Magnetic moments of KLi3Fe4F12 (Pm)

The starting structure is that of KNa3Mg4F12 (Pm), with Mg replaced by Fe, and Na replaced by Li.

Method
VASP relaxed the atoms and the lattice in PBE+U, with PBE PAW potentials (Li_sv, F, K_sv, Fe_pv), a 520 eV cutoff, Gaussian smearing of 0.05 eV, U = 5.3 eV on Fe d and 4×3×4 k-points along the computed cell's own vectors. r2SCAN was run once at that geometry, with no U, from the same starting spins. The spins are collinear and spin–orbit coupling is left out, so no moment has an orbital part. An atom's moment is the part within a sphere round it, so the atoms' moments needn't add up to the cell's. In a test, such moments on V to Ni lay typically 0.2 to 0.4 μB from measured ordered moments. In a test, a search of spin orders like the one below ended with antiparallel spins for three in four known antiferromagnets, and with parallel ones for seven in eight ferromagnets.

Computing times, on virtual CPUs of a shared Intel Xeon server
Method | k-points | Work | Runs | Total CPU time
PBE+U (VASP) | 4×3×4 | 1 cell of 20 atoms, relaxed | 10 | 13 h
r2SCAN (VASP) | 4×3×4 | 1 cell of 20 atoms, fixed geometry | 1 | 5.6 h
A total includes any relaxation, mostly from another method's geometry, and further runs for band edges, spin states, other properties or references, whose cells and meshes can differ.

The atoms moved far, or the cell changed much in shape, as it relaxed. So its bonds may not be those of the starting structure. The PBE+U formation energy is against the pure elements, each relaxed by the same method but with no U on Fe. It includes the fitted corrections of Wang et al. (2021) that the Materials Project uses: −0.462 eV for each F and −2.256 eV for each Fe. In a test on known compounds, such values lay typically 0.05 eV per atom from measured enthalpies, and over 0.18 in one case of ten. It doesn't show whether the crystal is stable against other compounds.

Structure
The crystal is monoclinic (Pm). Its 20-atom cell in fractional coordinates:
a, b, c = 5.471, 8.078, 5.59 Å; α, β, γ = 90°, 90.86°, 90°
Li 0.992 0.5 0.9895
Li 0.4488 0 0.3888
Li 0.0172 0 0.0078
F 0.1613 0.324 0.1901
F 0.3288 0.7491 0.6905
F 0.8427 0.8241 0.8287
F 0.6593 0.1959 0.3238
F 0.8427 0.1759 0.8287
F 0.6593 0.8041 0.3238
F 0.1613 0.676 0.1901
F 0.3288 0.2509 0.6905
F 0.6359 0.5 0.0162
F 0.9624 0.5 0.6211
F 0.3723 0 0.0299
F 0.0891 0 0.3971
K 0.4935 0.5 0.4726
Fe 0.9961 0.2426 0.5071
Fe 0.5063 0.755 0.9984
Fe 0.9961 0.7574 0.5071
Fe 0.5063 0.245 0.9984

Spin moments in μB, in the same order of atoms:
PBE+U: 0.00 0.00 0.00 0.04 −0.05 −0.04 0.04 0.04 −0.04 −0.04 0.05 0.00 0.00 0.00 0.00 0.00 3.79 −3.78 −3.79 3.78
r2SCAN: 0.00 0.00 0.00 0.06 −0.08 −0.07 0.06 0.07 −0.06 −0.06 0.08 0.00 0.00 0.00 0.00 0.00 3.71 −3.70 −3.71 3.70

Results
Property | Method and value
Net spin moment of the 20-atom cell | PBE+U gives 0.00 μB, r2SCAN gives 0.00 μB
Formation energy | PBE+U gives −2.774 eV/atom
Volume | PBE+U gives 12.35 Å³ per atom

In PBE+U the state given has antiparallel spins that cancel, and a gap at the computed k-points. Its spins started with sizes of 5 μB on Fe. The crystal was first relaxed from a start with parallel spins, and two other patterns of signs were then tried at that geometry. The lower lay 4 meV per atom of Fe below the first state, so it was relaxed in its turn and is the one given. The first had parallel spins, with a net moment of 16.00 μB for this cell. So small a difference leaves the true order open. The relaxation kept the symmetry of the atoms and their starting spins. Any distortions of under 0.02 Å were then averaged out.